Relaxed structures: Ge2Si5C

In Ge2Si5C, one C atom in 4 was replaced by B, N or O. All runs used one cell of 32 atoms, in which the atoms and the lattice relaxed.

Ge2Si5C (Amm2), relaxed in PBEsol (our DFT code):
{"group": "Amm2", "cell": {"a": 3.666, "b": 7.481, "c": 10.513}, "sites": [["C", "2a", 0, 0, 0.7472], ["Ge", "4d", 0, 0.2262, 0.8631], ["Si", "2a", 0, 0, 0.2494], ["Si", "2b", 0.5, 0, 0.1224], ["Si", "2b", 0.5, 0, 0.6478], ["Si", "4e", 0.5, 0.2471, 0.5035]]}

Ge2Si5C (Amm2), relaxed in MS-B86bl (VASP):
{"group": "Amm2", "cell": {"a": 3.694, "b": 7.51, "c": 10.555}, "sites": [["C", "2a", 0, 0, 0.7464], ["Ge", "4d", 0, 0.226, 0.8637], ["Si", "2a", 0, 0, 0.2503], ["Si", "2b", 0.5, 0, 0.1248], ["Si", "2b", 0.5, 0, 0.6449], ["Si", "4e", 0.5, 0.2498, 0.0031]]}

Ge2Si5C (Amm2), relaxed in HSE06 (our DFT code):
{"group": "Amm2", "cell": {"a": 3.678, "b": 7.475, "c": 10.537}, "sites": [["C", "2a", 0, 0, 0.7472], ["Ge", "4d", 0, 0.2261, 0.8637], ["Si", "2a", 0, 0, 0.2493], ["Si", "2b", 0.5, 0, 0.1239], ["Si", "2b", 0.5, 0, 0.646], ["Si", "4e", 0.5, 0.2494, 0.5031]]}

B substituting for C in Ge2Si5C (Amm2), 1 in 4, relaxed in PBEsol (our DFT code):
{"group": "Imm2", "cell": {"a": 7.499, "b": 14.589, "c": 10.588}, "sites": [["B", "2a", 0, 0, 0.2535], ["C", "2b", 0, 0.5, 0.2514], ["C", "4d", 0, 0.2515, 0.2542], ["Ge", "4c", 0.2263, 0.5, 0.1361], ["Ge", "4c", 0.2278, 0, 0.1354], ["Ge", "8e", 0.224, 0.2492, 0.1386], ["Si", "2a", 0, 0, 0.7505], ["Si", "2b", 0, 0.5, 0.7455], ["Si", "4d", 0, 0.1251, 0.8793], ["Si", "4d", 0, 0.1302, 0.3548], ["Si", "4d", 0, 0.2503, 0.7506], ["Si", "4d", 0, 0.3743, 0.3498], ["Si", "4d", 0, 0.3762, 0.8782], ["Si", "8e", 0.2441, 0.3753, 0.4948], ["Si", "8e", 0.247, 0.127, 0.4973]]}

B substituting for C in Ge2Si5C (Amm2), 1 in 4, relaxed in r2SCAN (our DFT code):
{"group": "Imm2", "cell": {"a": 7.504, "b": 14.671, "c": 10.609}, "sites": [["B", "2a", 0, 0, 0.253], ["C", "2b", 0, 0.5, 0.2514], ["C", "4d", 0, 0.2514, 0.2541], ["Ge", "4c", 0.2269, 0.5, 0.1354], ["Ge", "4c", 0.2289, 0, 0.1347], ["Ge", "8e", 0.2248, 0.2492, 0.1378], ["Si", "2a", 0, 0, 0.7505], ["Si", "2b", 0, 0.5, 0.7463], ["Si", "4d", 0, 0.125, 0.8782], ["Si", "4d", 0, 0.13, 0.3561], ["Si", "4d", 0, 0.2503, 0.7507], ["Si", "4d", 0, 0.374, 0.3514], ["Si", "4d", 0, 0.376, 0.8773], ["Si", "8e", 0.2457, 0.3754, 0.4952], ["Si", "8e", 0.2483, 0.1269, 0.4976]]}

B substituting for C in Ge2Si5C (Amm2), 1 in 4, relaxed in HSE06 (our DFT code):
{"group": "Imm2", "cell": {"a": 7.505, "b": 14.612, "c": 10.612}, "sites": [["B", "2a", 0, 0, 0.2531], ["C", "2b", 0, 0.5, 0.2511], ["C", "4d", 0, 0.2515, 0.254], ["Ge", "4c", 0.2262, 0.5, 0.136], ["Ge", "4c", 0.2284, 0, 0.1354], ["Ge", "8e", 0.224, 0.2491, 0.1385], ["Si", "2a", 0, 0, 0.7502], ["Si", "2b", 0, 0.5, 0.7459], ["Si", "4d", 0, 0.125, 0.8787], ["Si", "4d", 0, 0.1302, 0.3557], ["Si", "4d", 0, 0.2504, 0.7505], ["Si", "4d", 0, 0.3742, 0.3507], ["Si", "4d", 0, 0.3761, 0.8779], ["Si", "8e", 0.2455, 0.3754, 0.4947], ["Si", "8e", 0.2481, 0.127, 0.4972]]}

N substituting for C in Ge2Si5C (Amm2), 1 in 4, relaxed in PBEsol (our DFT code):
32
Lattice="0 7.3957 0 7.4427 -3.6978 -5.2101 -7.5022 -3.6978 -5.2948" pbc="T T T"
Si -1.915 0.005 -9.203
Si -1.874 -3.693 -9.043
Si 1.509 -3.693 -8.749
Si -3.772 0.005 -7.86
Si -0.026 0.005 -7.914
C -0.225 -3.693 -7.802
C 3.292 -3.693 -7.809
Si 3.652 0.005 -7.845
Ge -3.716 -2.123 -6.791
Ge -3.716 2.132 -6.791
Ge -0.103 -1.974 -6.596
Ge 3.657 -2.037 -6.639
Ge -0.103 1.984 -6.596
Ge 3.657 2.047 -6.639
Si 5.65 -1.889 -5.287
Si 5.65 1.898 -5.287
Si -2.014 -1.817 -5.19
Si 1.821 -1.789 -5.162
Si -5.474 -1.691 -5.156
Si -5.474 1.701 -5.156
Si -2.014 1.826 -5.19
Si 1.821 1.799 -5.162
Si -3.275 0.005 -4.338
Si -5.595 3.703 -4.035
Si -1.885 3.703 -3.886
Si 1.896 3.703 -3.936
Si 2.037 0.005 -3.603
C 3.847 0.005 -2.829
Si 0.034 3.703 -2.624
N 0.74 0.005 -2.365
Ge 0.239 1.639 -1.378
Ge 0.239 5.767 -1.378

N substituting for C in Ge2Si5C (Amm2), 1 in 4, relaxed in HSE06 (our DFT code):
32
Lattice="0 7.4327 0 7.4678 -3.7164 -5.1591 -7.5853 -3.7164 -5.3257" pbc="T T T"
Si -1.978 0.005 -9.192
Si -1.947 -3.711 -9.038
Si 1.609 -3.711 -8.833
Si -3.847 0.005 -7.898
Si -0.103 0.005 -7.879
C -0.187 -3.711 -7.843
C 3.355 -3.711 -7.814
Si 3.632 0.005 -7.809
Ge -3.826 -2.079 -6.754
Ge -3.826 2.089 -6.754
Ge -0.11 -1.995 -6.604
Ge 3.638 -2.033 -6.599
Ge -0.11 2.005 -6.604
Ge 3.638 2.043 -6.599
Si -2.045 -1.884 -5.224
Si 5.623 -1.911 -5.239
Si -5.65 -1.799 -5.214
Si -5.65 1.809 -5.214
Si -2.045 1.894 -5.224
Si 5.623 1.921 -5.239
Si 1.796 -1.81 -5.135
Si 1.796 1.82 -5.135
Si -2.925 0.005 -4.168
Si -5.684 3.721 -3.992
Si -1.929 3.721 -3.873
Si 1.879 3.721 -3.917
Si 2.009 0.005 -3.57
C 3.827 0.005 -2.721
Si 0.011 3.721 -2.64
N 0.68 0.005 -2.37
Ge 0.157 1.646 -1.403
Ge 0.157 5.796 -1.403

O substituting for C in Ge2Si5C (Amm2), 1 in 4, relaxed in PBEsol (our DFT code):
{"group": "Imm2", "cell": {"a": 7.402, "b": 15.138, "c": 10.621}, "sites": [["C", "2b", 0, 0.5, 0.2481], ["C", "4d", 0, 0.2662, 0.2631], ["Ge", "4c", 0.2236, 0, 0.1194], ["Ge", "4c", 0.2309, 0.5, 0.1316], ["Ge", "8e", 0.2181, 0.2511, 0.1406], ["O", "2a", 0, 0, 0.2007], ["Si", "2a", 0, 0, 0.7536], ["Si", "2b", 0, 0.5, 0.7478], ["Si", "4d", 0, 0.1262, 0.8739], ["Si", "4d", 0, 0.1863, 0.4016], ["Si", "4d", 0, 0.2484, 0.7468], ["Si", "4d", 0, 0.3737, 0.8682], ["Si", "4d", 0, 0.3839, 0.3503], ["Si", "8e", 0.2448, 0.3714, 0.9992], ["Si", "8e", 0.2463, 0.3712, 0.4952]]}

O substituting for C in Ge2Si5C (Amm2), 1 in 4, relaxed in r2SCAN (our DFT code):
{"group": "Imm2", "cell": {"a": 7.424, "b": 15.184, "c": 10.624}, "sites": [["C", "2b", 0, 0.5, 0.2495], ["C", "4d", 0, 0.2634, 0.2627], ["Ge", "4c", 0.2251, 0, 0.1211], ["Ge", "4c", 0.2312, 0.5, 0.1318], ["Ge", "8e", 0.2211, 0.2503, 0.1398], ["O", "2a", 0, 0, 0.1996], ["Si", "2a", 0, 0, 0.7529], ["Si", "2b", 0, 0.5, 0.7501], ["Si", "4d", 0, 0.1257, 0.8733], ["Si", "4d", 0, 0.1754, 0.3915], ["Si", "4d", 0, 0.2489, 0.749], ["Si", "4d", 0, 0.3739, 0.8703], ["Si", "4d", 0, 0.3813, 0.3529], ["Si", "8e", 0.245, 0.3714, 0.9999], ["Si", "8e", 0.249, 0.3723, 0.496]]}

O substituting for C in Ge2Si5C (Amm2), 1 in 4, relaxed in MS-B86bl (VASP):
{"group": "Imm2", "cell": {"a": 7.435, "b": 15.216, "c": 10.698}, "sites": [["C", "2b", 0, 0.5, 0.2495], ["C", "4d", 0, 0.2648, 0.2642], ["Ge", "4c", 0.2251, 0, 0.1167], ["Ge", "4c", 0.2322, 0.5, 0.1316], ["Ge", "8e", 0.2189, 0.2503, 0.1405], ["O", "2a", 0, 0, 0.1965], ["Si", "2a", 0, 0, 0.7532], ["Si", "2b", 0, 0.5, 0.7474], ["Si", "4d", 0, 0.1265, 0.8719], ["Si", "4d", 0, 0.1849, 0.4027], ["Si", "4d", 0, 0.2491, 0.747], ["Si", "4d", 0, 0.3741, 0.8684], ["Si", "4d", 0, 0.3823, 0.3528], ["Si", "8e", 0.2428, 0.3708, 0.0006], ["Si", "8e", 0.2489, 0.3712, 0.4945]]}

O substituting for C in Ge2Si5C (Amm2), 1 in 4, relaxed in HSE06 (our DFT code):
{"group": "Imm2", "cell": {"a": 7.405, "b": 15.178, "c": 10.642}, "sites": [["C", "2b", 0, 0.5, 0.2486], ["C", "4d", 0, 0.2649, 0.2631], ["Ge", "4c", 0.2244, 0, 0.1192], ["Ge", "4c", 0.2308, 0.5, 0.1318], ["Ge", "8e", 0.2193, 0.2506, 0.1403], ["O", "2a", 0, 0, 0.1965], ["Si", "2a", 0, 0, 0.7532], ["Si", "2b", 0, 0.5, 0.7488], ["Si", "4d", 0, 0.126, 0.8729], ["Si", "4d", 0, 0.1835, 0.3994], ["Si", "4d", 0, 0.2487, 0.7481], ["Si", "4d", 0, 0.3738, 0.8689], ["Si", "4d", 0, 0.3823, 0.3519], ["Si", "8e", 0.2439, 0.3711, 0.9999], ["Si", "8e", 0.2485, 0.3717, 0.4953]]}
